Relaxed structures: CuInSnO4

In CuInSnO4, a fraction x of the Sn atoms was replaced by Hf. Every composition used one cell of 14 atoms with 2 of these sites, and the atoms and the lattice relaxed.

CuInSnO4 (Imma), spin-polarized, relaxed in r2SCAN (VASP):
{"group": "Imma", "cell": {"a": 6.077, "b": 6.421, "c": 9.186}, "sites": [["Cu", "4d", 0.25, 0.25, 0.75], ["In", "4b", 0, 0, 0.5], ["O", "8h", 0, 0.026, 0.7392], ["O", "8i", 0.2419, 0.25, 0.4891], ["Sn", "4e", 0, 0.25, 0.1491]]}

CuInSnO4 (Imma), spin-polarized, relaxed in PBEsol (Quantum ESPRESSO):
{"group": "Imma", "cell": {"a": 6.015, "b": 6.417, "c": 9.186}, "sites": [["Cu", "4d", 0.25, 0.25, 0.75], ["In", "4b", 0, 0, 0.5], ["O", "8h", 0, 0.0344, 0.739], ["O", "8i", 0.2421, 0.25, 0.4888], ["Sn", "4e", 0, 0.25, 0.1533]]}

CuInSnO4 (Imma), spin-polarized, relaxed in LDA (SIESTA):
{"group": "Imma", "cell": {"a": 6.012, "b": 6.437, "c": 9.003}, "sites": [["Cu", "4d", 0.25, 0.25, 0.75], ["In", "4b", 0, 0, 0.5], ["O", "8h", 0, 0.0346, 0.7409], ["O", "8i", 0.2427, 0.25, 0.499], ["Sn", "4e", 0, 0.25, 0.1493]]}

Cu2In2HfSnO8 (Imm2), spin-polarized, relaxed in PBEsol (Quantum ESPRESSO):
{"group": "Imm2", "cell": {"a": 6.087, "b": 6.367, "c": 9.178}, "sites": [["Cu", "4c", 0.2489, 0, 0.2422], ["Hf", "2b", 0, 0.5, 0.1449], ["In", "4d", 0, 0.2512, 0.4998], ["O", "4c", 0.2394, 0, 0.5166], ["O", "4c", 0.2446, 0.5, 0.4941], ["O", "4d", 0, 0.2395, 0.262], ["O", "4d", 0, 0.2812, 0.7381], ["Sn", "2a", 0, 0, 0.8493]]}

Cu2In2HfSnO8 (Imm2), spin-polarized, relaxed in LDA (SIESTA):
{"group": "Imm2", "cell": {"a": 6.074, "b": 6.4, "c": 8.944}, "sites": [["Cu", "4c", 0.2492, 0, 0.2454], ["Hf", "2b", 0, 0.5, 0.1371], ["In", "4d", 0, 0.2526, 0.4994], ["O", "4c", 0.2388, 0, 0.5064], ["O", "4c", 0.2459, 0.5, 0.5048], ["O", "4d", 0, 0.246, 0.258], ["O", "4d", 0, 0.2827, 0.7413], ["Sn", "2a", 0, 0, 0.8521]]}

CuInHfO4 (Imma), unstable to distortion according to a learned potential, relaxed in PBEsol (Quantum ESPRESSO) (doubtful: a reported test of magnetic order or of stability may not show what is said of it):
{"group": "Imma", "cell": {"a": 6.505, "b": 7.178, "c": 7.193}, "sites": [["Cu", "4a", 0, 0, 0], ["Hf", "4e", 0, 0.25, 0.7172], ["In", "4c", 0.25, 0.25, 0.25], ["O", "8h", 0, 0.0478, 0.2602], ["O", "8i", 0.2429, 0.25, 0.9378]]}

CuInHfO4 (Imma), unstable to distortion according to a learned potential, relaxed in LDA (SIESTA) (doubtful: a reported test of magnetic order or of stability may not show what is said of it):
{"group": "Imma", "cell": {"a": 6.456, "b": 7.097, "c": 7.129}, "sites": [["Cu", "4a", 0, 0, 0], ["Hf", "4e", 0, 0.25, 0.7119], ["In", "4c", 0.25, 0.25, 0.25], ["O", "8h", 0, 0.0468, 0.266], ["O", "8i", 0.2352, 0.25, 0.9358]]}
